Relaxed structures: In2Al4N3P3

In In2Al4N3P3, every P atom was replaced by As or Sb. Each began in the structure of In2Al4N3P3, and the atoms and the lattice relaxed within its symmetry.

In2Al4N3P3 (P3m1), relaxed in r2SCAN+SOC (our DFT code):
{"group": "P3m1", "cell": {"a": 3.631, "c": 17.789}, "sites": [["Al", "1b", "1/3", "2/3", 0.0085], ["Al", "1b", "1/3", "2/3", 0.3265], ["Al", "1c", "2/3", "1/3", 0.1942], ["Al", "1c", "2/3", "1/3", 0.5116], ["In", "1b", "1/3", "2/3", 0.6545], ["In", "1c", "2/3", "1/3", 0.8141], ["N", "1b", "1/3", "2/3", 0.7759], ["N", "1c", "2/3", "1/3", 0.2999], ["N", "1c", "2/3", "1/3", 0.6172], ["P", "1b", "1/3", "2/3", 0.1414], ["P", "1b", "1/3", "2/3", 0.4589], ["P", "1c", "2/3", "1/3", 0.9575]]}

In2Al4N3P3 (P3m1), relaxed in r2SCAN-L (VASP):
{"group": "P3m1", "cell": {"a": 3.63, "c": 17.781}, "sites": [["Al", "1b", "1/3", "2/3", 0.0092], ["Al", "1b", "1/3", "2/3", 0.3262], ["Al", "1c", "2/3", "1/3", 0.1939], ["Al", "1c", "2/3", "1/3", 0.5103], ["In", "1b", "1/3", "2/3", 0.6545], ["In", "1c", "2/3", "1/3", 0.8151], ["N", "1b", "1/3", "2/3", 0.7764], ["N", "1c", "2/3", "1/3", 0.2997], ["N", "1c", "2/3", "1/3", 0.6161], ["P", "1b", "1/3", "2/3", 0.1416], ["P", "1b", "1/3", "2/3", 0.4582], ["P", "1c", "2/3", "1/3", 0.9588]]}

In2Al4N3P3 (P3m1), relaxed in HISS (our DFT code):
{"group": "P3m1", "cell": {"a": 3.605, "c": 17.685}, "sites": [["Al", "1b", "1/3", "2/3", 0.008], ["Al", "1b", "1/3", "2/3", 0.327], ["Al", "1c", "2/3", "1/3", 0.1943], ["Al", "1c", "2/3", "1/3", 0.5124], ["In", "1b", "1/3", "2/3", 0.6546], ["In", "1c", "2/3", "1/3", 0.8133], ["N", "1b", "1/3", "2/3", 0.7755], ["N", "1c", "2/3", "1/3", 0.2998], ["N", "1c", "2/3", "1/3", 0.6182], ["P", "1b", "1/3", "2/3", 0.141], ["P", "1b", "1/3", "2/3", 0.4595], ["P", "1c", "2/3", "1/3", 0.9564]]}

In2Al4N3P3 (P3m1), relaxed in LDA (CP2K):
{"group": "P3m1", "cell": {"a": 3.595, "c": 17.673}, "sites": [["Al", "1b", "1/3", "2/3", 0.0087], ["Al", "1b", "1/3", "2/3", 0.3261], ["Al", "1c", "2/3", "1/3", 0.194], ["Al", "1c", "2/3", "1/3", 0.5114], ["In", "1b", "1/3", "2/3", 0.6548], ["In", "1c", "2/3", "1/3", 0.8148], ["N", "1b", "1/3", "2/3", 0.7762], ["N", "1c", "2/3", "1/3", 0.2998], ["N", "1c", "2/3", "1/3", 0.6171], ["P", "1b", "1/3", "2/3", 0.1412], ["P", "1b", "1/3", "2/3", 0.4584], ["P", "1c", "2/3", "1/3", 0.9576]]}

In2Al4N3As3 (P3m1), unstable to distortion according to a learned potential, relaxed in PBEsol (our DFT code):
{"group": "P3m1", "cell": {"a": 3.687, "c": 18.213}, "sites": [["Al", "1b", "1/3", "2/3", 0.0077], ["Al", "1b", "1/3", "2/3", 0.3254], ["Al", "1c", "2/3", "1/3", 0.1984], ["Al", "1c", "2/3", "1/3", 0.5171], ["As", "1b", "1/3", "2/3", 0.1416], ["As", "1b", "1/3", "2/3", 0.4595], ["As", "1c", "2/3", "1/3", 0.9526], ["In", "1b", "1/3", "2/3", 0.6547], ["In", "1c", "2/3", "1/3", 0.8078], ["N", "1b", "1/3", "2/3", 0.7732], ["N", "1c", "2/3", "1/3", 0.3017], ["N", "1c", "2/3", "1/3", 0.6203]]}

In2Al4N3As3 (P3m1), unstable to distortion according to a learned potential, relaxed in r2SCAN+SOC (our DFT code):
{"group": "P3m1", "cell": {"a": 3.7, "c": 18.16}, "sites": [["Al", "1b", "1/3", "2/3", 0.0075], ["Al", "1b", "1/3", "2/3", 0.3261], ["Al", "1c", "2/3", "1/3", 0.1978], ["Al", "1c", "2/3", "1/3", 0.5163], ["As", "1b", "1/3", "2/3", 0.1419], ["As", "1b", "1/3", "2/3", 0.4601], ["As", "1c", "2/3", "1/3", 0.9536], ["In", "1b", "1/3", "2/3", 0.6543], ["In", "1c", "2/3", "1/3", 0.8084], ["N", "1b", "1/3", "2/3", 0.7733], ["N", "1c", "2/3", "1/3", 0.3011], ["N", "1c", "2/3", "1/3", 0.6196]]}

In2Al4N3As3 (P3m1), unstable to distortion according to a learned potential, relaxed in r2SCAN-L (VASP):
{"group": "P3m1", "cell": {"a": 3.704, "c": 18.207}, "sites": [["Al", "1b", "1/3", "2/3", 0.0085], ["Al", "1b", "1/3", "2/3", 0.3257], ["Al", "1c", "2/3", "1/3", 0.1981], ["Al", "1c", "2/3", "1/3", 0.5155], ["As", "1b", "1/3", "2/3", 0.1424], ["As", "1b", "1/3", "2/3", 0.4594], ["As", "1c", "2/3", "1/3", 0.9546], ["In", "1b", "1/3", "2/3", 0.6541], ["In", "1c", "2/3", "1/3", 0.8088], ["N", "1b", "1/3", "2/3", 0.7734], ["N", "1c", "2/3", "1/3", 0.3011], ["N", "1c", "2/3", "1/3", 0.6185]]}

In2Al4N3As3 (P3m1), unstable to distortion according to a learned potential, relaxed in HISS (our DFT code):
{"group": "P3m1", "cell": {"a": 3.675, "c": 18.029}, "sites": [["Al", "1b", "1/3", "2/3", 0.0069], ["Al", "1b", "1/3", "2/3", 0.3267], ["Al", "1c", "2/3", "1/3", 0.1977], ["Al", "1c", "2/3", "1/3", 0.5169], ["As", "1b", "1/3", "2/3", 0.1416], ["As", "1b", "1/3", "2/3", 0.4609], ["As", "1c", "2/3", "1/3", 0.9526], ["In", "1b", "1/3", "2/3", 0.6543], ["In", "1c", "2/3", "1/3", 0.808], ["N", "1b", "1/3", "2/3", 0.7728], ["N", "1c", "2/3", "1/3", 0.3011], ["N", "1c", "2/3", "1/3", 0.6205]]}

In2Al4N3Sb3 (P3m1), unstable to distortion according to a learned potential, relaxed in r2SCAN (our DFT code):
{"group": "P3m1", "cell": {"a": 3.845, "c": 19.382}, "sites": [["Al", "1b", "1/3", "2/3", 0.0062], ["Al", "1b", "1/3", "2/3", 0.3249], ["Al", "1c", "2/3", "1/3", 0.2088], ["Al", "1c", "2/3", "1/3", 0.5293], ["In", "1b", "1/3", "2/3", 0.6543], ["In", "1c", "2/3", "1/3", 0.7935], ["N", "1b", "1/3", "2/3", 0.7658], ["N", "1c", "2/3", "1/3", 0.3047], ["N", "1c", "2/3", "1/3", 0.6254], ["Sb", "1b", "1/3", "2/3", 0.1424], ["Sb", "1b", "1/3", "2/3", 0.4624], ["Sb", "1c", "2/3", "1/3", 0.9422]]}

In2Al4N3Sb3 (P3m1), unstable to distortion according to a learned potential, relaxed in PBEsol (our DFT code):
{"group": "P3m1", "cell": {"a": 3.791, "c": 19.636}, "sites": [["Al", "1b", "1/3", "2/3", 0.0073], ["Al", "1b", "1/3", "2/3", 0.3241], ["Al", "1c", "2/3", "1/3", 0.211], ["Al", "1c", "2/3", "1/3", 0.5308], ["In", "1b", "1/3", "2/3", 0.655], ["In", "1c", "2/3", "1/3", 0.7924], ["N", "1b", "1/3", "2/3", 0.7654], ["N", "1c", "2/3", "1/3", 0.3058], ["N", "1c", "2/3", "1/3", 0.6255], ["Sb", "1b", "1/3", "2/3", 0.1419], ["Sb", "1b", "1/3", "2/3", 0.4608], ["Sb", "1c", "2/3", "1/3", 0.9401]]}

In2Al4N3Sb3 (P3m1), unstable to distortion according to a learned potential, relaxed in r2SCAN+SOC (our DFT code):
{"group": "P3m1", "cell": {"a": 3.842, "c": 19.398}, "sites": [["Al", "1b", "1/3", "2/3", 0.0063], ["Al", "1b", "1/3", "2/3", 0.3249], ["Al", "1c", "2/3", "1/3", 0.2089], ["Al", "1c", "2/3", "1/3", 0.5294], ["In", "1b", "1/3", "2/3", 0.6543], ["In", "1c", "2/3", "1/3", 0.7934], ["N", "1b", "1/3", "2/3", 0.7658], ["N", "1c", "2/3", "1/3", 0.3047], ["N", "1c", "2/3", "1/3", 0.6253], ["Sb", "1b", "1/3", "2/3", 0.1424], ["Sb", "1b", "1/3", "2/3", 0.4624], ["Sb", "1c", "2/3", "1/3", 0.9421]]}

In2Al4N3Sb3 (P3m1), unstable to distortion according to a learned potential, relaxed in r2SCAN-L (VASP):
{"group": "P3m1", "cell": {"a": 3.849, "c": 19.423}, "sites": [["Al", "1b", "1/3", "2/3", 0.0067], ["Al", "1b", "1/3", "2/3", 0.3251], ["Al", "1c", "2/3", "1/3", 0.209], ["Al", "1c", "2/3", "1/3", 0.5288], ["In", "1b", "1/3", "2/3", 0.6539], ["In", "1c", "2/3", "1/3", 0.7936], ["N", "1b", "1/3", "2/3", 0.7657], ["N", "1c", "2/3", "1/3", 0.3049], ["N", "1c", "2/3", "1/3", 0.6246], ["Sb", "1b", "1/3", "2/3", 0.1427], ["Sb", "1b", "1/3", "2/3", 0.4622], ["Sb", "1c", "2/3", "1/3", 0.9428]]}

In2Al4N3Sb3 (P3m1), unstable to distortion according to a learned potential, relaxed in HISS (our DFT code):
{"group": "P3m1", "cell": {"a": 3.816, "c": 19.214}, "sites": [["Al", "1b", "1/3", "2/3", 0.0056], ["Al", "1b", "1/3", "2/3", 0.325], ["Al", "1c", "2/3", "1/3", 0.2077], ["Al", "1c", "2/3", "1/3", 0.5297], ["In", "1b", "1/3", "2/3", 0.6549], ["In", "1c", "2/3", "1/3", 0.7945], ["N", "1b", "1/3", "2/3", 0.7659], ["N", "1c", "2/3", "1/3", 0.3039], ["N", "1c", "2/3", "1/3", 0.626], ["Sb", "1b", "1/3", "2/3", 0.1418], ["Sb", "1b", "1/3", "2/3", 0.4627], ["Sb", "1c", "2/3", "1/3", 0.942]]}

In2Al4N3Sb3 (P3m1), unstable to distortion according to a learned potential, relaxed in LDA (CP2K):
{"group": "P3m1", "cell": {"a": 3.783, "c": 19.346}, "sites": [["Al", "1b", "1/3", "2/3", 0.0067], ["Al", "1b", "1/3", "2/3", 0.3243], ["Al", "1c", "2/3", "1/3", 0.2095], ["Al", "1c", "2/3", "1/3", 0.5295], ["In", "1b", "1/3", "2/3", 0.6547], ["In", "1c", "2/3", "1/3", 0.7938], ["N", "1b", "1/3", "2/3", 0.7663], ["N", "1c", "2/3", "1/3", 0.3049], ["N", "1c", "2/3", "1/3", 0.6249], ["Sb", "1b", "1/3", "2/3", 0.1423], ["Sb", "1b", "1/3", "2/3", 0.4615], ["Sb", "1c", "2/3", "1/3", 0.9417]]}

In2Al4N3As3 (P3m1), held on the lattice of In2Al4N3P3, relaxed in r2SCAN (our DFT code):
{"group": "P3m1", "cell": {"a": 3.631, "c": 17.794}, "sites": [["Al", "1b", "1/3", "2/3", 0.0077], ["Al", "1b", "1/3", "2/3", 0.3252], ["Al", "1c", "2/3", "1/3", 0.198], ["Al", "1c", "2/3", "1/3", 0.516], ["As", "1b", "1/3", "2/3", 0.1416], ["As", "1b", "1/3", "2/3", 0.4592], ["As", "1c", "2/3", "1/3", 0.9531], ["In", "1b", "1/3", "2/3", 0.6542], ["In", "1c", "2/3", "1/3", 0.8087], ["N", "1b", "1/3", "2/3", 0.7739], ["N", "1c", "2/3", "1/3", 0.3022], ["N", "1c", "2/3", "1/3", 0.6202]]}

In2Al4N3As3 (P3m1), held on the lattice of In2Al4N3P3, relaxed in PBEsol (our DFT code):
{"group": "P3m1", "cell": {"a": 3.621, "c": 17.792}, "sites": [["Al", "1b", "1/3", "2/3", 0.0076], ["Al", "1b", "1/3", "2/3", 0.3245], ["Al", "1c", "2/3", "1/3", 0.1986], ["Al", "1c", "2/3", "1/3", 0.5168], ["As", "1b", "1/3", "2/3", 0.1413], ["As", "1b", "1/3", "2/3", 0.4587], ["As", "1c", "2/3", "1/3", 0.952], ["In", "1b", "1/3", "2/3", 0.6544], ["In", "1c", "2/3", "1/3", 0.808], ["N", "1b", "1/3", "2/3", 0.7739], ["N", "1c", "2/3", "1/3", 0.303], ["N", "1c", "2/3", "1/3", 0.6212]]}

In2Al4N3As3 (P3m1), held on the lattice of In2Al4N3P3, relaxed in r2SCAN+SOC (our DFT code):
{"group": "P3m1", "cell": {"a": 3.63, "c": 17.792}, "sites": [["Al", "1b", "1/3", "2/3", 0.0077], ["Al", "1b", "1/3", "2/3", 0.3254], ["Al", "1c", "2/3", "1/3", 0.1981], ["Al", "1c", "2/3", "1/3", 0.516], ["As", "1b", "1/3", "2/3", 0.1415], ["As", "1b", "1/3", "2/3", 0.4593], ["As", "1c", "2/3", "1/3", 0.953], ["In", "1b", "1/3", "2/3", 0.6542], ["In", "1c", "2/3", "1/3", 0.8086], ["N", "1b", "1/3", "2/3", 0.7739], ["N", "1c", "2/3", "1/3", 0.3022], ["N", "1c", "2/3", "1/3", 0.6203]]}

In2Al4N3As3 (P3m1), held on the lattice of In2Al4N3P3, relaxed in r2SCAN-L (VASP):
{"group": "P3m1", "cell": {"a": 3.63, "c": 17.785}, "sites": [["Al", "1b", "1/3", "2/3", 0.0082], ["Al", "1b", "1/3", "2/3", 0.3249], ["Al", "1c", "2/3", "1/3", 0.1981], ["Al", "1c", "2/3", "1/3", 0.5153], ["As", "1b", "1/3", "2/3", 0.1417], ["As", "1b", "1/3", "2/3", 0.4586], ["As", "1c", "2/3", "1/3", 0.9538], ["In", "1b", "1/3", "2/3", 0.6542], ["In", "1c", "2/3", "1/3", 0.8092], ["N", "1b", "1/3", "2/3", 0.7742], ["N", "1c", "2/3", "1/3", 0.3023], ["N", "1c", "2/3", "1/3", 0.6195]]}

In2Al4N3As3 (P3m1), held on the lattice of In2Al4N3P3, relaxed in HISS (our DFT code):
{"group": "P3m1", "cell": {"a": 3.605, "c": 17.684}, "sites": [["Al", "1b", "1/3", "2/3", 0.0071], ["Al", "1b", "1/3", "2/3", 0.3261], ["Al", "1c", "2/3", "1/3", 0.198], ["Al", "1c", "2/3", "1/3", 0.5167], ["As", "1b", "1/3", "2/3", 0.1412], ["As", "1b", "1/3", "2/3", 0.46], ["As", "1c", "2/3", "1/3", 0.9521], ["In", "1b", "1/3", "2/3", 0.6541], ["In", "1c", "2/3", "1/3", 0.8082], ["N", "1b", "1/3", "2/3", 0.7733], ["N", "1c", "2/3", "1/3", 0.3021], ["N", "1c", "2/3", "1/3", 0.621]]}
